Crystal record: V2WB6 (R-3m)

V2WB6 was modelled from MoB2 (P6/mmm) by replacing 33.3% of the Mo by W in an ordered pattern, then replacing Mo by V.

Method
Structure relaxed by r2SCAN in our DFT code. Also run on that structure: RPA@r2SCAN (VASP). Relaxed separately: the hybrid HSE06 (our DFT code) and PBEsol (our DFT code).

Computing times, on virtual CPUs of a shared AMD EPYC server
Method | k-points | One run
r2SCAN (our DFT code) | 8×8×8 | 34 s on 1 CPU
PBEsol (our DFT code) | 8×8×8 | 14 s on 1 CPU
rSCAN (VASP) | 8×8×8 | not given
rMS-RPBEl (VASP) | 8×8×8 | not given
HSE06 (our DFT code) | 8×8×8 | 45 s on 4 CPUs
HISS (our DFT code) | 8×8×8 | 41 s on 4 CPUs
RPA@r2SCAN (VASP) | n/a | not given
PBEsol+DMFT (w2dynamics) | 12×12×12 | not given
One run is the wall time to compute the 9-atom cell from scratch, at fixed geometry with those k-points, plus any analysis of its bands, orbitals and charges, which differs between methods. The RPA's time for a cell covers about twenty starts of its program, on the primitive cell and several k-meshes, which count as one run. DMFT's k-points and times are for primitive cells, which can have fewer atoms, and one run covers its bands and all the iterations of its loop.

The RPA's numerical error is about 5 meV per atom in a crystal with a clear gap and 15 in one without, or at times three times that, so it doesn't resolve smaller differences. HSE06 tends to make a metal's bands too wide and its moments too large, so a GGA is often nearer to measurement. The density of states is a broadened average over interpolated bands, and can be 20% or more from the value at the Fermi level itself.

Structure
The crystal is trigonal (R-3m). Its primitive cell in extended XYZ format, in Å:
9
Lattice="-1.5085 -2.6127 3.0871 3.0169 0 3.0871 -1.5085 2.6127 3.0871" pbc="T T T"
B -1.498 -0.865 4.631
B 0 1.73 4.631
B 1.498 -0.865 4.631
B 0 -1.73 4.631
B 1.498 0.865 4.631
B -1.498 0.865 4.631
W 0 0 0
V 0 0 3.082
V 0 0 6.179

Stability
At 0 K, r2SCAN finds no imaginary vibration at the zone centre.

Properties
Property | r2SCAN | HSE06 | PBEsol | RPA@r2SCAN
Formation energy (eV/atom) | −0.552 | −0.569 | −0.595 | −0.509
Volume per atom (Å³) | 8.11 | 8.00 | 8.03 | n/a
Bulk modulus (GPa) | n/a | 328 | 316 | n/a
Density of states at E_F (states/eV per atom) | 0.42 | 0.30 | 0.46 | n/a
Shear modulus (GPa) | n/a | 238 | 220 | n/a
Debye temperature from elasticity (K) | n/a | 892 | 860 | n/a
Highest phonon at Γ (cm⁻¹) | 919 | 936 | 929 | n/a

It has no band gap in r2SCAN, and the states at the Fermi level are mainly V d. It has none in HSE06 or HISS either. Dynamical mean-field theory (PBEsol+DMFT in w2dynamics; U = 4.9 eV and J = 0.64 eV on V d) describes the paramagnet at 600 K. Such results depend on U and J. The paramagnet is a Fermi liquid. It has a mass enhancement of 1.2 and no large unscreened d moment.